Relaxed structures: TiCr2

Biaxial strain was applied to TiCr2 in the (10-10) plane. Positive strain is tensile. The atoms and the rest of the lattice relaxed, so that the only stress is the imposed one.

TiCr2 (P63/mmc), -0.75% biaxial strain in the (10-10) plane, relaxed in r2SCAN:
{"group": "Cmcm", "cell": {"a": 4.819, "b": 8.468, "c": 7.726}, "sites": [["Cr", "4a", 0, 0, 0], ["Cr", "4c", 0, 0.1696, 0.25], ["Cr", "8g", 0.245, 0.4149, 0.25], ["Ti", "8f", 0, 0.3335, 0.5604]]}

TiCr2 (P63/mmc), -0.75% biaxial strain in the (10-10) plane, relaxed in PBEsol:
{"group": "Cmcm", "cell": {"a": 4.791, "b": 8.418, "c": 7.666}, "sites": [["Cr", "4a", 0, 0, 0], ["Cr", "4c", 0, 0.1696, 0.25], ["Cr", "8g", 0.245, 0.4149, 0.25], ["Ti", "8f", 0, 0.3335, 0.5604]]}

TiCr2 (P63/mmc), -0.75% biaxial strain in the (10-10) plane, relaxed in HSE06:
{"group": "Cmcm", "cell": {"a": 4.79, "b": 8.418, "c": 7.664}, "sites": [["Cr", "4a", 0, 0, 0], ["Cr", "4c", 0, 0.1695, 0.25], ["Cr", "8g", 0.2451, 0.4148, 0.25], ["Ti", "8f", 0, 0.3336, 0.56]]}

TiCr2 (P63/mmc), -1.5% biaxial strain in the (10-10) plane, relaxed in r2SCAN:
{"group": "Cmcm", "cell": {"a": 4.783, "b": 8.526, "c": 7.668}, "sites": [["Cr", "4a", 0, 0, 0], ["Cr", "4c", 0, 0.1693, 0.25], ["Cr", "8g", 0.245, 0.4147, 0.25], ["Ti", "8f", 0, 0.3337, 0.5604]]}

TiCr2 (P63/mmc), -1.5% biaxial strain in the (10-10) plane, relaxed in PBEsol:
{"group": "Cmcm", "cell": {"a": 4.755, "b": 8.476, "c": 7.608}, "sites": [["Cr", "4a", 0, 0, 0], ["Cr", "4c", 0, 0.1693, 0.25], ["Cr", "8g", 0.2449, 0.4147, 0.25], ["Ti", "8f", 0, 0.3336, 0.5604]]}

TiCr2 (P63/mmc), -1.5% biaxial strain in the (10-10) plane, relaxed in HSE06:
{"group": "Cmcm", "cell": {"a": 4.753, "b": 8.478, "c": 7.606}, "sites": [["Cr", "4a", 0, 0, 0], ["Cr", "4c", 0, 0.169, 0.25], ["Cr", "8g", 0.2451, 0.4145, 0.25], ["Ti", "8f", 0, 0.3339, 0.56]]}

TiCr2 (P63/mmc), -2.25% biaxial strain in the (10-10) plane, relaxed in r2SCAN:
{"group": "Cmcm", "cell": {"a": 4.746, "b": 8.585, "c": 7.609}, "sites": [["Cr", "4a", 0, 0, 0], ["Cr", "4c", 0, 0.1689, 0.25], ["Cr", "8g", 0.2448, 0.4144, 0.25], ["Ti", "8f", 0, 0.3338, 0.5604]]}

TiCr2 (P63/mmc), -2.25% biaxial strain in the (10-10) plane, relaxed in PBEsol:
{"group": "Cmcm", "cell": {"a": 4.719, "b": 8.535, "c": 7.55}, "sites": [["Cr", "4a", 0, 0, 0], ["Cr", "4c", 0, 0.1689, 0.25], ["Cr", "8g", 0.2448, 0.4144, 0.25], ["Ti", "8f", 0, 0.3337, 0.5605]]}

TiCr2 (P63/mmc), -2.25% biaxial strain in the (10-10) plane, relaxed in HSE06:
{"group": "Cmcm", "cell": {"a": 4.717, "b": 8.538, "c": 7.548}, "sites": [["Cr", "4a", 0, 0, 0], ["Cr", "4c", 0, 0.1686, 0.25], ["Cr", "8g", 0.245, 0.4143, 0.25], ["Ti", "8f", 0, 0.3341, 0.5601]]}

TiCr2 (P63/mmc), -2.25% biaxial strain in the (10-10) plane, other dimensions held, relaxed in r2SCAN:
{"group": "Cmcm", "cell": {"a": 4.746, "b": 8.41, "c": 7.609}, "sites": [["Cr", "4a", 0, 0, 0], ["Cr", "4c", 0, 0.1695, 0.25], ["Cr", "8g", 0.2449, 0.4147, 0.25], ["Ti", "8f", 0, 0.3336, 0.5605]]}

TiCr2 (P63/mmc), -2.25% biaxial strain in the (10-10) plane, other dimensions held, relaxed in PBEsol:
{"group": "Cmcm", "cell": {"a": 4.719, "b": 8.361, "c": 7.55}, "sites": [["Cr", "4a", 0, 0, 0], ["Cr", "4c", 0, 0.1695, 0.25], ["Cr", "8g", 0.2448, 0.4147, 0.25], ["Ti", "8f", 0, 0.3335, 0.5605]]}

TiCr2 (P63/mmc), -2.25% biaxial strain in the (10-10) plane, other dimensions held, relaxed in HSE06:
{"group": "Cmcm", "cell": {"a": 4.717, "b": 8.359, "c": 7.548}, "sites": [["Cr", "4a", 0, 0, 0], ["Cr", "4c", 0, 0.1693, 0.25], ["Cr", "8g", 0.245, 0.4146, 0.25], ["Ti", "8f", 0, 0.3337, 0.5602]]}
